Crystal record: Cu2GeSiAs4 (I-42m)

This crystal was derived from Zn2GeSiAs4 (I-42m) by replacing Zn by Cd, then replacing Cd by Cu.

The geometry is from r2SCAN (500 eV cutoff) under symmetry constraints. Values from the hybrid HSE06, PBEsol and the machine-learned potential PET-MAD-S 1.6 follow a separate relaxation.

Computing times, on virtual CPUs of a shared AMD EPYC server
Method | k-points | One run
r2SCAN | 9×9×9 | 2.4 min on 1 CPU
PBEsol | 9×9×9 | 1.7 min on 1 CPU
r2SCAN+SOC | 9×9×9 | 1.9 min on 4 CPUs
HSE06 | 9×9×9 | 84 s on 16 CPUs
PET-MAD-S 1.6 | n/a | under 1 s on 1 CPU
One run is the wall time to compute the 8-atom cell from scratch, at fixed geometry with those k-points, plus any analysis of its bands, orbitals and charges, which differs between methods.

HSE06 tends to make a metal's bands too wide and its moments too large, so a GGA is often nearer to measurement. The density of states is a broadened average over interpolated bands, and can be 20% or more from the value at the Fermi level itself.

data_Cu2GeSiAs4
_symmetry_space_group_name_H-M 'I-42m'
_symmetry_Int_Tables_number 121
_cell_length_a 5.281
_cell_length_b 5.281
_cell_length_c 11.821
_cell_angle_alpha 90
_cell_angle_beta 90
_cell_angle_gamma 90
loop_
_atom_site_label
_atom_site_fract_x
_atom_site_fract_y
_atom_site_fract_z
Si1 0 0 0.5
Cu1 0 0.5 0.25
Ge1 0 0 0
As1 0.2556 0.2556 0.1275

Property | Method and value
Formation energy (eV/atom) | r2SCAN gives −0.060, HSE06 gives −0.044, PBEsol gives 0.004, PET-MAD-S 1.6 gives −0.047
Volume per atom (Å³) | r2SCAN gives 20.61, HSE06 gives 20.74, PBEsol gives 20.38, PET-MAD-S 1.6 gives 20.74
Bulk modulus (GPa) | PBEsol gives 80, PET-MAD-S 1.6 gives 76
Density of states at E_F (states/eV per atom) | r2SCAN gives 0.32, HSE06 gives 0.25, PBEsol gives 0.31
Shear modulus (GPa) | PBEsol gives 29, PET-MAD-S 1.6 gives 33
Debye temperature from elasticity (K) | PBEsol gives 285, PET-MAD-S 1.6 gives 304

It has no band gap in r2SCAN, and the states at the Fermi level are mainly As p. It has none in HSE06 either.

At 0 K, r2SCAN finds no imaginary vibration at the zone centre.